Relaxed structures: Hf2IrPdSi2

The Ir and Pd atoms of Hf2IrPdSi2 were arranged in different patterns on the sites that they share. All patterns used one cell of 24 atoms with 8 of these sites, and the atoms and the lattice relaxed.

Hf2IrPdSi2 (P21/c), relaxed in r2SCAN:
{"group": "P2_1/c", "cell": {"a": 7.75, "b": 7.51, "c": 6.529, "beta": 90.05}, "sites": [["Hf", "4e", 0.1265, 0.6784, 0.478], ["Hf", "4e", 0.3765, 0.18, 0.0267], ["Ir", "4e", 0.3777, 0.5674, 0.1502], ["Pd", "4e", 0.1266, 0.0628, 0.3528], ["Si", "4e", 0.1267, 0.1193, 0.7351], ["Si", "4e", 0.3765, 0.6228, 0.772]]}

Hf2IrPdSi2 (P21/c), relaxed in PBEsol:
{"group": "P2_1/c", "cell": {"a": 7.72, "b": 7.474, "c": 6.492, "beta": 90.06}, "sites": [["Hf", "4e", 0.1265, 0.6785, 0.4776], ["Hf", "4e", 0.3764, 0.1796, 0.0267], ["Ir", "4e", 0.3771, 0.5661, 0.1496], ["Pd", "4e", 0.1266, 0.0622, 0.353], ["Si", "4e", 0.1263, 0.1201, 0.7351], ["Si", "4e", 0.3763, 0.6234, 0.7712]]}

Hf2IrPdSi2 (Pmc21), relaxed in r2SCAN:
{"group": "Pmc2_1", "cell": {"a": 3.876, "b": 7.502, "c": 6.533}, "sites": [["Hf", "2a", 0, 0.0707, 0.5197], ["Hf", "2b", 0.5, 0.4277, 0.4709], ["Ir", "2b", 0.5, 0.1887, 0.8523], ["Pd", "2a", 0, 0.3172, 0.148], ["Si", "2a", 0, 0.365, 0.7635], ["Si", "2b", 0.5, 0.1228, 0.2266]]}

Hf2IrPdSi2 (Pmc21), relaxed in PBEsol:
{"group": "Pmc2_1", "cell": {"a": 3.86, "b": 7.467, "c": 6.497}, "sites": [["Hf", "2a", 0, 0.0712, 0.5202], ["Hf", "2b", 0.5, 0.4279, 0.4709], ["Ir", "2b", 0.5, 0.1892, 0.8525], ["Pd", "2a", 0, 0.3159, 0.1474], ["Si", "2a", 0, 0.3666, 0.763], ["Si", "2b", 0.5, 0.1227, 0.227]]}

Hf2IrPdSi2 (Pmn21), relaxed in r2SCAN:
{"group": "Pmn2_1", "cell": {"a": 3.881, "b": 6.533, "c": 7.491}, "sites": [["Hf", "2a", 0, 0.2699, 0.6812], ["Hf", "2a", 0, 0.7769, 0.8225], ["Ir", "2a", 0, 0.8987, 0.4375], ["Pd", "2a", 0, 0.3982, 0.0671], ["Si", "2a", 0, 0.0172, 0.1213], ["Si", "2a", 0, 0.5204, 0.3804]]}

Hf2IrPdSi2 (Pmn21), relaxed in PBEsol:
{"group": "Pmn2_1", "cell": {"a": 3.864, "b": 6.498, "c": 7.457}, "sites": [["Hf", "2a", 0, 0.2702, 0.6809], ["Hf", "2a", 0, 0.7771, 0.8228], ["Ir", "2a", 0, 0.8979, 0.4384], ["Pd", "2a", 0, 0.3981, 0.0661], ["Si", "2a", 0, 0.0172, 0.1222], ["Si", "2a", 0, 0.5195, 0.3797]]}

Hf2IrPdSi2 (P21/m), relaxed in r2SCAN:
{"group": "P2_1/m", "cell": {"a": 6.524, "b": 3.885, "c": 7.507, "beta": 90.81}, "sites": [["Hf", "2e", 0.0216, 0.75, 0.8171], ["Hf", "2e", 0.4737, 0.25, 0.3261], ["Ir", "2e", 0.1494, 0.75, 0.4366], ["Pd", "2e", 0.3532, 0.25, 0.9354], ["Si", "2e", 0.2282, 0.25, 0.6174], ["Si", "2e", 0.2643, 0.75, 0.1249]]}

Hf2IrPdSi2 (P21/m), relaxed in PBEsol:
{"group": "P2_1/m", "cell": {"a": 6.486, "b": 3.869, "c": 7.471, "beta": 90.76}, "sites": [["Hf", "2e", 0.0218, 0.75, 0.8174], ["Hf", "2e", 0.4736, 0.25, 0.3262], ["Ir", "2e", 0.1493, 0.75, 0.4373], ["Pd", "2e", 0.3536, 0.25, 0.9363], ["Si", "2e", 0.229, 0.25, 0.6189], ["Si", "2e", 0.2646, 0.75, 0.1249]]}
